Monoclinic ZrSeS2 from first principles

The starting structure is that of ZrS3 (P2_1/m), with 1/3 of the S replaced by Se in one ordered arrangement.

Method
VASP relaxed the cell in r2SCAN+D3(BJ), with PBE PAW potentials (S, Se, Zr_sv), a 450 eV cutoff, Gaussian smearing of 0.02 eV. That geometry also served for the hybrid HSE06@PBE (GPAW). A copy was also relaxed with rev-vdW-DF2 (Quantum ESPRESSO).

Computing times, on virtual CPUs of a shared Intel Xeon server
Method | k-points | One run
r2SCAN+D3(BJ) (VASP) | 5×7×3 | not given
r2SCAN+D3(BJ) (GPAW) | 5×7×3 | 6 min on 8 CPUs
rev-vdW-DF2 (Quantum ESPRESSO) | 5×7×3 | not given
r2SCAN+rVV10 (VASP) | 5×7×3 | not given
HSE06@PBE (GPAW) | 3×4×2 | 2.8 min on 2 CPUs
One run is the wall time to compute the 8-atom cell from scratch, at fixed geometry with those k-points, plus any analysis of its bands, orbitals and charges, which differs between methods.

The formation energy's elemental references include the S8 molecule.

Structure
The crystal is monoclinic (Pm). Its primitive cell in POSCAR format:
ZrSeS2
1.0
5.2452 0 -0.0091
0 3.6781 0
-1.2195 0 9.1746
S Se Zr
4 2 2
Direct
0.8686 0.5 0.1722
0.1125 0 0.8165
0.7625 0.5 0.5501
0.4769 0.5 0.1762
0.2385 0 0.4412
0.5392 0 0.8433
0.2863 0.5 0.6567
0.7155 0 0.3438

Properties
Band gap (eV): r2SCAN+D3(BJ) gives 1.16, HSE06@PBE gives 1.71, rev-vdW-DF2 gives 0.69
Formation energy (eV/atom): r2SCAN+D3(BJ) gives −1.410, rev-vdW-DF2 gives −1.295
Volume per atom (Å³): r2SCAN+D3(BJ) gives 22.12, rev-vdW-DF2 gives 22.17
Harmonic-mean hole mass (m_e): r2SCAN+D3(BJ) gives 0.61

In r2SCAN+D3(BJ) the gap is indirect; the valence edge is mainly Se p and S p. The machine-learned potential PET-OMAD-S+D3(BJ) disagrees on the volume per atom, giving 20.19 Å³. Local-orbital LDA in the program SIESTA disagrees on the band gap, giving 0.16 eV.

Stability
At 0 K, the machine-learned potential PET-OMAD-S+D3(BJ) finds no imaginary vibration in a supercell of 32 atoms.